Relaxed structures: YGaO3

The Y and Ga atoms of YGaO3 were arranged in different patterns on the sites that they share. All patterns used one cell of 20 atoms with 8 of these sites, and the atoms and the lattice relaxed.

YGaO3 (R32), R32 order with 71% unlike pairs, relaxed in PBEsol:
{"group": "R32", "cell": {"a": 5.396, "c": 14.246}, "sites": [["Ga", "6c", 0, 0, 0.3961], ["O", "9d", 0, 0.3306, 0], ["O", "9e", 0, 0.7282, 0.5], ["Y", "6c", 0, 0, 0.1093]]}

YGaO3 (R-3), R-3 order with 71% unlike pairs, relaxed in PBEsol:
{"group": "R-3", "cell": {"a": 5.347, "c": 14.36}, "sites": [["Ga", "6c", 0, 0, 0.3488], ["O", "18f", 0.0196, 0.6309, 0.9219], ["Y", "6c", 0, 0, 0.1342]]}

YGaO3 (R32), R32 order with 57% unlike pairs, unstable to distortion according to a learned potential, relaxed in PBEsol:
{"group": "R32", "cell": {"a": 5.371, "c": 28.745}, "sites": [["Ga", "6c", 0, 0, 0.3077], ["Ga", "6c", 0, 0, 0.4482], ["O", "9d", 0, 0.3228, 0], ["O", "9e", 0, 0.2749, 0.5], ["O", "18f", 0.0094, 0.6226, 0.9189], ["Y", "6c", 0, 0, 0.0564], ["Y", "6c", 0, 0, 0.1991]]}
